Relaxed structures: Zn3S2Se

In Zn3S2Se, every Zn atom was replaced by Mg or Cd. Each began in the structure of Zn3S2Se, and the atoms and the lattice relaxed within its symmetry.

Zn3S2Se (P3m1), relaxed in LDA (SIESTA):
{"group": "P3m1", "cell": {"a": 3.805, "c": 18.739}, "sites": [["S", "1b", "1/3", "2/3", 0.1254], ["S", "1c", "2/3", "1/3", 0.2872], ["S", "1c", "2/3", "1/3", 0.6255], ["S", "1c", "2/3", "1/3", 0.9637], ["Se", "1b", "1/3", "2/3", 0.4546], ["Se", "1b", "1/3", "2/3", 0.7927], ["Zn", "1b", "1/3", "2/3", 0.0026], ["Zn", "1b", "1/3", "2/3", 0.3252], ["Zn", "1b", "1/3", "2/3", 0.6634], ["Zn", "1c", "2/3", "1/3", 0.1644], ["Zn", "1c", "2/3", "1/3", 0.5036], ["Zn", "1c", "2/3", "1/3", 0.8418]]}

Mg3S2Se (P3m1), relaxed in PBEsol (VASP):
{"group": "P3m1", "cell": {"a": 4.088, "c": 19.627}, "sites": [["Mg", "1b", "1/3", "2/3", 0.0019], ["Mg", "1b", "1/3", "2/3", 0.3239], ["Mg", "1b", "1/3", "2/3", 0.6628], ["Mg", "1c", "2/3", "1/3", 0.163], ["Mg", "1c", "2/3", "1/3", 0.5017], ["Mg", "1c", "2/3", "1/3", 0.8407], ["S", "1b", "1/3", "2/3", 0.1266], ["S", "1c", "2/3", "1/3", 0.2877], ["S", "1c", "2/3", "1/3", 0.6266], ["S", "1c", "2/3", "1/3", 0.9655], ["Se", "1b", "1/3", "2/3", 0.4554], ["Se", "1b", "1/3", "2/3", 0.7943]]}

Cd3S2Se (P3m1), relaxed in PBEsol (VASP):
{"group": "P3m1", "cell": {"a": 4.187, "c": 20.489}, "sites": [["Cd", "1b", "1/3", "2/3", 0.0021], ["Cd", "1b", "1/3", "2/3", 0.326], ["Cd", "1b", "1/3", "2/3", 0.6641], ["Cd", "1c", "2/3", "1/3", 0.1641], ["Cd", "1c", "2/3", "1/3", 0.5025], ["Cd", "1c", "2/3", "1/3", 0.8405], ["S", "1b", "1/3", "2/3", 0.1257], ["S", "1c", "2/3", "1/3", 0.2877], ["S", "1c", "2/3", "1/3", 0.6258], ["S", "1c", "2/3", "1/3", 0.9638], ["Se", "1b", "1/3", "2/3", 0.4549], ["Se", "1b", "1/3", "2/3", 0.7929]]}
